Relaxed structures: Sc4Ru3Ga

One point defect at a time was put into Sc4Ru3Ga: Sc vacancy (next to 1 Ga, 7 Ru and 6 Sc); Ru-on-Sc antisite (next to 1 Ga, 7 Ru and 6 Sc); Ru vacancy (8-fold site). The perfect cell has 32 atoms. Its lattice was held, and the atoms relaxed.

A neutral Sc vacancy (next to 1 Ga, 7 Ru and 6 Sc) in Sc4Ru3Ga (R-3m), 32-atom cell, relaxed in r2SCAN:
{"group": "R3m", "cell": {"a": 9.121, "c": 22.353}, "sites": [["Ga", "3a", 0, 0, 0.8738], ["Ga", "9b", 0.0037, 0.5019, 0.0039], ["Ru", "3a", 0, 0, 0.2572], ["Ru", "3a", 0, 0, 0.5054], ["Ru", "3a", 0, 0, 0.7522], ["Ru", "9b", 0.0007, 0.5003, 0.2543], ["Ru", "9b", 0.0048, 0.5024, 0.5045], ["Ru", "9b", 0.1685, 0.337, 0.0867], ["Sc", "3a", 0, 0, 0.1296], ["Sc", "3a", 0, 0, 0.385], ["Sc", "3a", 0, 0, 0.6245], ["Sc", "9b", 0.0049, 0.5024, 0.8763], ["Sc", "9b", 0.0256, 0.5128, 0.6252], ["Sc", "9b", 0.1703, 0.3406, 0.7157], ["Sc", "9b", 0.1709, 0.3418, 0.4669]]}

A neutral Sc vacancy (next to 1 Ga, 7 Ru and 6 Sc) in Sc4Ru3Ga (R-3m), 32-atom cell, relaxed in PBEsol:
{"group": "R3m", "cell": {"a": 9.04, "c": 22.168}, "sites": [["Ga", "3a", 0, 0, 0.6257], ["Ga", "9b", 0.1687, 0.3374, 0.8296], ["Ru", "3a", 0, 0, 0.2426], ["Ru", "3a", 0, 0, 0.7479], ["Ru", "3a", 0, 0, 0.9946], ["Ru", "9b", 0.004, 0.502, 0.7465], ["Ru", "9b", 0.1674, 0.3348, 0.579], ["Ru", "9b", 0.1688, 0.3375, 0.3288], ["Sc", "3a", 0, 0, 0.1151], ["Sc", "3a", 0, 0, 0.3705], ["Sc", "3a", 0, 0, 0.8753], ["Sc", "9b", 0.0076, 0.5038, 0.1179], ["Sc", "9b", 0.0078, 0.5039, 0.3667], ["Sc", "9b", 0.169, 0.3381, 0.9568], ["Sc", "9b", 0.1795, 0.3591, 0.2079]]}

A neutral Ru-on-Sc antisite (next to 1 Ga, 7 Ru and 6 Sc) in Sc4Ru3Ga (R-3m), 32-atom cell, relaxed in r2SCAN:
{"group": "R3m", "cell": {"a": 9.121, "c": 22.353}, "sites": [["Ga", "3a", 0, 0, 0.9991], ["Ga", "9b", 0.0034, 0.5017, 0.9999], ["Ru", "3a", 0, 0, 0.2513], ["Ru", "3a", 0, 0, 0.5019], ["Ru", "3a", 0, 0, 0.753], ["Ru", "3a", 0, 0, 0.8774], ["Ru", "9b", 0.0022, 0.5011, 0.7477], ["Ru", "9b", 0.0093, 0.5047, 0.5003], ["Ru", "9b", 0.1717, 0.3433, 0.5834], ["Sc", "3a", 0, 0, 0.1267], ["Sc", "3a", 0, 0, 0.3811], ["Sc", "3a", 0, 0, 0.6202], ["Sc", "9b", 0.0013, 0.5006, 0.62], ["Sc", "9b", 0.0018, 0.5009, 0.8714], ["Sc", "9b", 0.0036, 0.5018, 0.3781], ["Sc", "9b", 0.1685, 0.3371, 0.4623]]}

A neutral Ru-on-Sc antisite (next to 1 Ga, 7 Ru and 6 Sc) in Sc4Ru3Ga (R-3m), 32-atom cell, relaxed in PBEsol:
{"group": "R3m", "cell": {"a": 9.04, "c": 22.168}, "sites": [["Ga", "3a", 0, 0, 0.502], ["Ga", "9b", 0.168, 0.336, 0.8333], ["Ru", "3a", 0, 0, 0.2489], ["Ru", "3a", 0, 0, 0.6235], ["Ru", "3a", 0, 0, 0.7471], ["Ru", "3a", 0, 0, 0.998], ["Ru", "9b", 0.0089, 0.5045, 0.2497], ["Ru", "9b", 0.1676, 0.3353, 0.0854], ["Ru", "9b", 0.1711, 0.3421, 0.3331], ["Sc", "3a", 0, 0, 0.119], ["Sc", "3a", 0, 0, 0.3737], ["Sc", "3a", 0, 0, 0.8796], ["Sc", "9b", 0.0034, 0.5017, 0.3711], ["Sc", "9b", 0.1671, 0.3341, 0.2133], ["Sc", "9b", 0.1675, 0.3351, 0.9617], ["Sc", "9b", 0.1681, 0.3363, 0.4552]]}

A neutral Ru vacancy (8-fold site) in Sc4Ru3Ga (R-3m), 32-atom cell, relaxed in r2SCAN:
{"group": "R-3m", "cell": {"a": 9.121, "c": 22.353}, "sites": [["Ga", "3b", 0, 0, 0.5], ["Ga", "9d", 0, 0.5, 0.5], ["Ru", "6c", 0, 0, 0.2478], ["Ru", "9e", 0, 0.5, 0], ["Ru", "18h", 0.0022, 0.5011, 0.2472], ["Sc", "6c", 0, 0, 0.1182], ["Sc", "6c", 0, 0, 0.3713], ["Sc", "18h", 0.0015, 0.5008, 0.8793], ["Sc", "18h", 0.0021, 0.5011, 0.629]]}

A neutral Ru vacancy (8-fold site) in Sc4Ru3Ga (R-3m), 32-atom cell, relaxed in PBEsol:
{"group": "R-3m", "cell": {"a": 9.04, "c": 22.168}, "sites": [["Ga", "3b", 0, 0, 0.5], ["Ga", "9d", 0, 0.5, 0.5], ["Ru", "6c", 0, 0, 0.2478], ["Ru", "9e", 0, 0.5, 0], ["Ru", "18h", 0.0026, 0.5013, 0.2472], ["Sc", "6c", 0, 0, 0.1183], ["Sc", "6c", 0, 0, 0.3714], ["Sc", "18h", 0.0017, 0.5008, 0.8791], ["Sc", "18h", 0.0019, 0.501, 0.6288]]}
